Relaxed structures: Hf3Zr2TaN6

In Hf3Zr2TaN6, one N atom in 24 (site 5 of 6) was replaced by C, O or S. All runs used one cell of 48 atoms, in which the atoms and the lattice relaxed.

Hf3Zr2TaN6 (P3m1), relaxed in r2SCAN+rVV10:
{"group": "P3m1", "cell": {"a": 3.115, "c": 16.397}, "sites": [["Hf", "1a", 0, 0, 0.583], ["Hf", "1a", 0, 0, 0.9179], ["Hf", "1c", "2/3", "1/3", 0.0816], ["N", "1b", "1/3", "2/3", 0.1632], ["N", "1b", "1/3", "2/3", 0.3337], ["N", "1b", "1/3", "2/3", 0.5035], ["N", "1b", "1/3", "2/3", 0.6709], ["N", "1b", "1/3", "2/3", 0.8304], ["N", "1b", "1/3", "2/3", 0.9983], ["Ta", "1c", "2/3", "1/3", 0.7505], ["Zr", "1a", 0, 0, 0.2492], ["Zr", "1c", "2/3", "1/3", 0.4179]]}

C substituting for N (site 5 of 6) in Hf3Zr2TaN6 (P3m1), 1 in 24, relaxed in r2SCAN:
{"group": "P3m1", "cell": {"a": 6.26, "c": 16.387}, "sites": [["C", "1a", 0, 0, 0.6713], ["Hf", "1b", "1/3", "2/3", 0.5833], ["Hf", "1b", "1/3", "2/3", 0.9167], ["Hf", "1c", "2/3", "1/3", 0.0814], ["Hf", "3d", 0.1667, 0.3335, 0.0816], ["Hf", "3d", 0.3324, 0.1662, 0.5843], ["Hf", "3d", 0.333, 0.1665, 0.9174], ["N", "1a", 0, 0, 0.1632], ["N", "1a", 0, 0, 0.3334], ["N", "1a", 0, 0, 0.5023], ["N", "1a", 0, 0, 0.8315], ["N", "1a", 0, 0, 0.9981], ["N", "3d", 0.0003, 0.5002, 0.998], ["N", "3d", 0.0019, 0.5009, 0.5037], ["N", "3d", 0.5, 0, 0.1632], ["N", "3d", 0.5001, 0.0002, 0.3335], ["N", "3d", 0.5001, 0.0003, 0.6712], ["N", "3d", 0.5014, 0.0028, 0.8305], ["Ta", "1c", "2/3", "1/3", 0.7509], ["Ta", "3d", 0.166, 0.3321, 0.7496], ["Zr", "1b", "1/3", "2/3", 0.2495], ["Zr", "1c", "2/3", "1/3", 0.4184], ["Zr", "3d", 0.1665, 0.3329, 0.4178], ["Zr", "3d", 0.3334, 0.1667, 0.2492]]}

C substituting for N (site 5 of 6) in Hf3Zr2TaN6 (P3m1), 1 in 24, relaxed in PBEsol:
{"group": "P3m1", "cell": {"a": 6.226, "c": 16.26}, "sites": [["C", "1a", 0, 0, 0.6713], ["Hf", "1b", "1/3", "2/3", 0.5834], ["Hf", "1b", "1/3", "2/3", 0.9166], ["Hf", "1c", "2/3", "1/3", 0.0817], ["Hf", "3d", 0.1667, 0.3335, 0.0819], ["Hf", "3d", 0.3326, 0.1663, 0.5842], ["Hf", "3d", 0.3331, 0.1665, 0.9172], ["N", "1a", 0, 0, 0.1637], ["N", "1a", 0, 0, 0.3333], ["N", "1a", 0, 0, 0.502], ["N", "1a", 0, 0, 0.8312], ["N", "1a", 0, 0, 0.9982], ["N", "3d", 0.0004, 0.5002, 0.9981], ["N", "3d", 0.0018, 0.5009, 0.5032], ["N", "3d", 0.5, 0, 0.1637], ["N", "3d", 0.5001, 0.0002, 0.6713], ["N", "3d", 0.5001, 0.0002, 0.3334], ["N", "3d", 0.5013, 0.0026, 0.8303], ["Ta", "1c", "2/3", "1/3", 0.7507], ["Ta", "3d", 0.1663, 0.3325, 0.7497], ["Zr", "1b", "1/3", "2/3", 0.2497], ["Zr", "1c", "2/3", "1/3", 0.4181], ["Zr", "3d", 0.1665, 0.333, 0.4177], ["Zr", "3d", 0.3334, 0.1667, 0.2493]]}

C substituting for N (site 5 of 6) in Hf3Zr2TaN6 (P3m1), 1 in 24, relaxed in r2SCAN+rVV10:
{"group": "P3m1", "cell": {"a": 6.246, "c": 16.35}, "sites": [["C", "1a", 0, 0, 0.6713], ["Hf", "1b", "1/3", "2/3", 0.5834], ["Hf", "1b", "1/3", "2/3", 0.9166], ["Hf", "1c", "2/3", "1/3", 0.0814], ["Hf", "3d", 0.1667, 0.3335, 0.0816], ["Hf", "3d", 0.3325, 0.1662, 0.5843], ["Hf", "3d", 0.333, 0.1665, 0.9174], ["N", "1a", 0, 0, 0.1632], ["N", "1a", 0, 0, 0.3334], ["N", "1a", 0, 0, 0.5023], ["N", "1a", 0, 0, 0.8315], ["N", "1a", 0, 0, 0.9981], ["N", "3d", 0.0004, 0.5002, 0.998], ["N", "3d", 0.0019, 0.5009, 0.5037], ["N", "3d", 0.5, 0, 0.1632], ["N", "3d", 0.5001, 0.0002, 0.3335], ["N", "3d", 0.5001, 0.0003, 0.6712], ["N", "3d", 0.5014, 0.0028, 0.8305], ["Ta", "1c", "2/3", "1/3", 0.7509], ["Ta", "3d", 0.1661, 0.3321, 0.7497], ["Zr", "1b", "1/3", "2/3", 0.2495], ["Zr", "1c", "2/3", "1/3", 0.4184], ["Zr", "3d", 0.1665, 0.3329, 0.4179], ["Zr", "3d", 0.3334, 0.1667, 0.2492]]}

O substituting for N (site 5 of 6) in Hf3Zr2TaN6 (P3m1), 1 in 24, relaxed in r2SCAN:
{"group": "P3m1", "cell": {"a": 6.237, "c": 16.499}, "sites": [["Hf", "1b", "1/3", "2/3", 0.5827], ["Hf", "1b", "1/3", "2/3", 0.9198], ["Hf", "1c", "2/3", "1/3", 0.082], ["Hf", "3d", 0.1666, 0.3332, 0.0819], ["Hf", "3d", 0.3333, 0.1666, 0.9187], ["Hf", "3d", 0.3384, 0.1692, 0.5808], ["N", "1a", 0, 0, 0.1633], ["N", "1a", 0, 0, 0.3338], ["N", "1a", 0, 0, 0.5043], ["N", "1a", 0, 0, 0.8293], ["N", "1a", 0, 0, 0.9987], ["N", "3d", 0.0002, 0.5001, 0.1632], ["N", "3d", 0.0006, 0.5003, 0.3335], ["N", "3d", 0.0006, 0.5003, 0.671], ["N", "3d", 0.002, 0.501, 0.8309], ["N", "3d", 0.5002, 0.0004, 0.5024], ["N", "3d", 0.5003, 0.0006, 0.9991], ["O", "1a", 0, 0, 0.6702], ["Ta", "1c", "2/3", "1/3", 0.7503], ["Ta", "3d", 0.17, 0.3399, 0.7521], ["Zr", "1b", "1/3", "2/3", 0.2492], ["Zr", "1c", "2/3", "1/3", 0.4162], ["Zr", "3d", 0.1666, 0.3331, 0.4174], ["Zr", "3d", 0.3334, 0.1667, 0.2491]]}

O substituting for N (site 5 of 6) in Hf3Zr2TaN6 (P3m1), 1 in 24, relaxed in PBEsol:
{"group": "P3m1", "cell": {"a": 6.203, "c": 16.369}, "sites": [["Hf", "1b", "1/3", "2/3", 0.5829], ["Hf", "1b", "1/3", "2/3", 0.9192], ["Hf", "1c", "2/3", "1/3", 0.0822], ["Hf", "3d", 0.1666, 0.3331, 0.0822], ["Hf", "3d", 0.3332, 0.1666, 0.9183], ["Hf", "3d", 0.3381, 0.169, 0.5811], ["N", "1a", 0, 0, 0.1638], ["N", "1a", 0, 0, 0.3336], ["N", "1a", 0, 0, 0.5042], ["N", "1a", 0, 0, 0.8289], ["N", "1a", 0, 0, 0.9987], ["N", "3d", 0.0002, 0.5001, 0.1637], ["N", "3d", 0.0003, 0.5001, 0.6711], ["N", "3d", 0.0004, 0.5002, 0.3333], ["N", "3d", 0.0017, 0.5009, 0.8307], ["N", "3d", 0.5002, 0.0005, 0.999], ["N", "3d", 0.5003, 0.0005, 0.5023], ["O", "1a", 0, 0, 0.6705], ["Ta", "1c", "2/3", "1/3", 0.7503], ["Ta", "3d", 0.1696, 0.3392, 0.752], ["Zr", "1b", "1/3", "2/3", 0.2492], ["Zr", "1c", "2/3", "1/3", 0.4163], ["Zr", "3d", 0.1666, 0.3332, 0.4173], ["Zr", "3d", 0.3333, 0.1667, 0.2492]]}

O substituting for N (site 5 of 6) in Hf3Zr2TaN6 (P3m1), 1 in 24, relaxed in r2SCAN+rVV10:
{"group": "P3m1", "cell": {"a": 6.223, "c": 16.46}, "sites": [["Hf", "1b", "1/3", "2/3", 0.5828], ["Hf", "1b", "1/3", "2/3", 0.9196], ["Hf", "1c", "2/3", "1/3", 0.082], ["Hf", "3d", 0.1666, 0.3332, 0.0819], ["Hf", "3d", 0.3332, 0.1666, 0.9186], ["Hf", "3d", 0.3382, 0.1691, 0.5809], ["N", "1a", 0, 0, 0.1632], ["N", "1a", 0, 0, 0.3337], ["N", "1a", 0, 0, 0.5044], ["N", "1a", 0, 0, 0.8293], ["N", "1a", 0, 0, 0.9987], ["N", "3d", 0.0002, 0.5001, 0.1631], ["N", "3d", 0.0005, 0.5003, 0.3335], ["N", "3d", 0.0006, 0.5003, 0.671], ["N", "3d", 0.0019, 0.501, 0.831], ["N", "3d", 0.5002, 0.0004, 0.5025], ["N", "3d", 0.5003, 0.0006, 0.999], ["O", "1a", 0, 0, 0.6703], ["Ta", "1c", "2/3", "1/3", 0.7504], ["Ta", "3d", 0.1699, 0.3397, 0.7521], ["Zr", "1b", "1/3", "2/3", 0.2491], ["Zr", "1c", "2/3", "1/3", 0.4163], ["Zr", "3d", 0.1666, 0.3331, 0.4175], ["Zr", "3d", 0.3334, 0.1667, 0.249]]}

S substituting for N (site 5 of 6) in Hf3Zr2TaN6 (P3m1), 1 in 24, relaxed in r2SCAN:
{"group": "P3m1", "cell": {"a": 6.276, "c": 16.601}, "sites": [["Hf", "1b", "1/3", "2/3", 0.5827], ["Hf", "1b", "1/3", "2/3", 0.9224], ["Hf", "1c", "2/3", "1/3", 0.0821], ["Hf", "3d", 0.1666, 0.3331, 0.0827], ["Hf", "3d", 0.3325, 0.1662, 0.9207], ["Hf", "3d", 0.3493, 0.1747, 0.5762], ["N", "1a", 0, 0, 0.0007], ["N", "1a", 0, 0, 0.1634], ["N", "1a", 0, 0, 0.3313], ["N", "1a", 0, 0, 0.4983], ["N", "1a", 0, 0, 0.8356], ["N", "3d", 0.0003, 0.5001, 0.1632], ["N", "3d", 0.0012, 0.5006, 0.3319], ["N", "3d", 0.002, 0.501, 0.672], ["N", "3d", 0.0051, 0.5026, 0.4993], ["N", "3d", 0.5001, 0.0002, 0.0005], ["N", "3d", 0.5019, 0.0038, 0.8339], ["S", "1a", 0, 0, 0.6705], ["Ta", "1c", "2/3", "1/3", 0.7513], ["Ta", "3d", 0.1758, 0.3516, 0.7565], ["Zr", "1b", "1/3", "2/3", 0.2487], ["Zr", "1c", "2/3", "1/3", 0.4129], ["Zr", "3d", 0.1661, 0.3322, 0.415], ["Zr", "3d", 0.334, 0.167, 0.2483]]}

S substituting for N (site 5 of 6) in Hf3Zr2TaN6 (P3m1), 1 in 24, relaxed in PBEsol:
{"group": "P3m1", "cell": {"a": 6.241, "c": 16.47}, "sites": [["Hf", "1b", "1/3", "2/3", 0.5829], ["Hf", "1b", "1/3", "2/3", 0.9218], ["Hf", "1c", "2/3", "1/3", 0.0824], ["Hf", "3d", 0.1666, 0.3332, 0.0829], ["Hf", "3d", 0.3327, 0.1663, 0.9204], ["Hf", "3d", 0.3483, 0.1741, 0.5764], ["N", "1a", 0, 0, 0.0006], ["N", "1a", 0, 0, 0.1639], ["N", "1a", 0, 0, 0.3313], ["N", "1a", 0, 0, 0.4987], ["N", "1a", 0, 0, 0.8348], ["N", "3d", 0.0002, 0.5001, 0.1637], ["N", "3d", 0.0008, 0.5004, 0.3317], ["N", "3d", 0.0013, 0.5007, 0.6721], ["N", "3d", 0.0049, 0.5025, 0.4991], ["N", "3d", 0.5001, 0.0002, 0.0004], ["N", "3d", 0.5023, 0.0046, 0.8336], ["S", "1a", 0, 0, 0.6704], ["Ta", "1c", "2/3", "1/3", 0.7511], ["Ta", "3d", 0.1755, 0.3509, 0.7565], ["Zr", "1b", "1/3", "2/3", 0.2487], ["Zr", "1c", "2/3", "1/3", 0.4133], ["Zr", "3d", 0.1663, 0.3325, 0.4149], ["Zr", "3d", 0.3338, 0.1669, 0.2484]]}

S substituting for N (site 5 of 6) in Hf3Zr2TaN6 (P3m1), 1 in 24, relaxed in r2SCAN+rVV10:
{"group": "P3m1", "cell": {"a": 6.262, "c": 16.564}, "sites": [["Hf", "1b", "1/3", "2/3", 0.5828], ["Hf", "1b", "1/3", "2/3", 0.9222], ["Hf", "1c", "2/3", "1/3", 0.0821], ["Hf", "3d", 0.1666, 0.3331, 0.0826], ["Hf", "3d", 0.3325, 0.1662, 0.9207], ["Hf", "3d", 0.3492, 0.1746, 0.5763], ["N", "1a", 0, 0, 0.0006], ["N", "1a", 0, 0, 0.1633], ["N", "1a", 0, 0, 0.3313], ["N", "1a", 0, 0, 0.4985], ["N", "1a", 0, 0, 0.8355], ["N", "3d", 0.0002, 0.5001, 0.1632], ["N", "3d", 0.0012, 0.5006, 0.3318], ["N", "3d", 0.0019, 0.5009, 0.672], ["N", "3d", 0.0052, 0.5026, 0.4993], ["N", "3d", 0.5001, 0.0002, 0.0004], ["N", "3d", 0.502, 0.004, 0.8339], ["S", "1a", 0, 0, 0.6704], ["Ta", "1c", "2/3", "1/3", 0.7513], ["Ta", "3d", 0.1756, 0.3512, 0.7566], ["Zr", "1b", "1/3", "2/3", 0.2487], ["Zr", "1c", "2/3", "1/3", 0.4131], ["Zr", "3d", 0.1661, 0.3322, 0.415], ["Zr", "3d", 0.3339, 0.167, 0.2483]]}
